NbMn4In (F-43m)

The starting structure is a calculated one from the Alexandria database (agm002345348).

How was it computed?
Our DFT code relaxed the cell in r2SCAN, with our DFT code's soft PAW datasets, plane waves to 500 eV, Gaussian smearing of 0.1 eV. A copy was also relaxed with the hybrid HSE06 (our DFT code) and PBEsol (our DFT code).

Computing times, on virtual CPUs of a shared AMD EPYC server
Method | k-points | One run
r2SCAN (our DFT code) | 10×10×10 | 1.7 min on 1 CPU
r2SCAN (VASP) | 10×10×10 | not given
PBEsol (our DFT code) | 10×10×10 | 49 s on 1 CPU
rSCAN (VASP) | 10×10×10 | not given
MS-B86bl (VASP) | 10×10×10 | not given
HSE12s (our DFT code) | 8×8×8 | 47 s on 16 CPUs
HSE06 (our DFT code) | 8×8×8 | 67 s on 12 CPUs
PBEsol+DMFT (w2dynamics) | 14×14×14 | not given
One run is the wall time to compute the 6-atom cell from scratch, at fixed geometry with those k-points, plus any analysis of its bands, orbitals and charges, which differs between methods. DMFT's k-points and times are for primitive cells, which can have fewer atoms, and one run covers its bands and all the iterations of its loop.

r2SCAN tends to overstate a metal's moments. The formation energy's elemental references include antiferromagnetic fcc Mn. HSE06 tends to make a metal's bands too wide and its moments too large, so a GGA is often nearer to measurement. The spins were started parallel, and another order may lie lower.

What does the calculation predict?
Formation energy (eV/atom): r2SCAN gives 0.065, HSE06 gives 0.090, PBEsol gives −0.053
Spin moment per atom (μB): r2SCAN gives 2.27, HSE06 gives 2.33, PBEsol gives 0.51
Volume per atom (Å³): r2SCAN gives 16.94, HSE06 gives 18.00, PBEsol gives 13.01
Bulk modulus (GPa): PBEsol gives 220

It has no band gap in r2SCAN. It has none in HSE12s or HSE06 either. The hybrid HSE12s in our DFT code disagrees on the bulk modulus, giving 74 GPa. Dynamical mean-field theory (PBEsol+DMFT in w2dynamics; U = 6 eV and J = 0.76 eV on Mn d; U = 3 eV and J = 0.48 eV on Nb d) describes the paramagnet at 600 K. Such results depend on U and J. The paramagnet is a bad metal, in which d electrons of Mn scatter too strongly to form quasiparticles, so it has no mass enhancement. It has unscreened d moments of up to 3.0 μB.

What is known of its stability?
At 0 K, r2SCAN finds it unstable, with imaginary vibration at the zone centre (down to 60i cm⁻¹), though PBEsol finds no imaginary vibration at the zone centre. In r2SCAN it is unstable against its elements.

Where are the atoms?
The crystal is cubic (F-43m). Its primitive cell in JSON:
{"lattice_angstrom": [[0.0, 3.7043, 3.7043], [3.7043, 0.0, 3.7043], [3.7043, 3.7043, 0.0]], "species": ["Mn", "Mn", "Mn", "Mn", "Nb", "In"], "fractional": [[0.373, 0.8809, 0.373], [0.373, 0.373, 0.8809], [0.373, 0.373, 0.373], [0.8809, 0.373, 0.373], [0.0, 0.0, 0.0], [0.75, 0.75, 0.75]]}